Relaxed structures: MgZnSe2

One point defect at a time was put into MgZnSe2: Zn vacancy; Se vacancy (next to 3 Mg and 1 Zn). The perfect cell has 36 atoms. Its lattice was held, and the atoms relaxed.

A neutral Zn vacancy in MgZnSe2 (P3m1), 36-atom cell, spin-polarized, relaxed in PBE:
{"group": "R3m", "cell": {"a": 12.437, "c": 20.366}, "sites": [["Mg", "9b", 0.2163, 0.1082, 0.67], ["Mg", "9b", 0.2211, 0.1106, 0.3312], ["Mg", "9b", 0.2216, 0.4431, 0.6652], ["Se", "3a", 0, 0, 0.0412], ["Se", "3a", 0, 0, 0.377], ["Se", "3a", 0, 0, 0.7193], ["Se", "9b", 0.2153, 0.4305, 0.5377], ["Se", "9b", 0.2205, 0.1102, 0.5398], ["Se", "9b", 0.2217, 0.1108, 0.2031], ["Se", "18c", 0.0015, 0.3339, 0.043], ["Zn", "3a", 0, 0, 0.1631], ["Zn", "3a", 0, 0, 0.4988], ["Zn", "18c", 0.0016, 0.3341, 0.1646]]}

A neutral Se vacancy (next to 3 Mg and 1 Zn) in MgZnSe2 (P3m1), 36-atom cell, relaxed in PBE:
{"group": "R3m", "cell": {"a": 12.437, "c": 20.366}, "sites": [["Mg", "9b", 0.2084, 0.1042, 0.6752], ["Mg", "9b", 0.2192, 0.1096, 0.9946], ["Mg", "9b", 0.2216, 0.1108, 0.3336], ["Se", "3a", 0, 0, 0.0431], ["Se", "3a", 0, 0, 0.3798], ["Se", "9b", 0.2144, 0.1072, 0.8648], ["Se", "9b", 0.2199, 0.1099, 0.544], ["Se", "9b", 0.2219, 0.1109, 0.2056], ["Se", "18c", 0.0003, 0.3364, 0.3774], ["Zn", "3a", 0, 0, 0.1658], ["Zn", "3a", 0, 0, 0.5018], ["Zn", "3a", 0, 0, 0.7948], ["Zn", "18c", 0.0007, 0.3325, 0.5008]]}
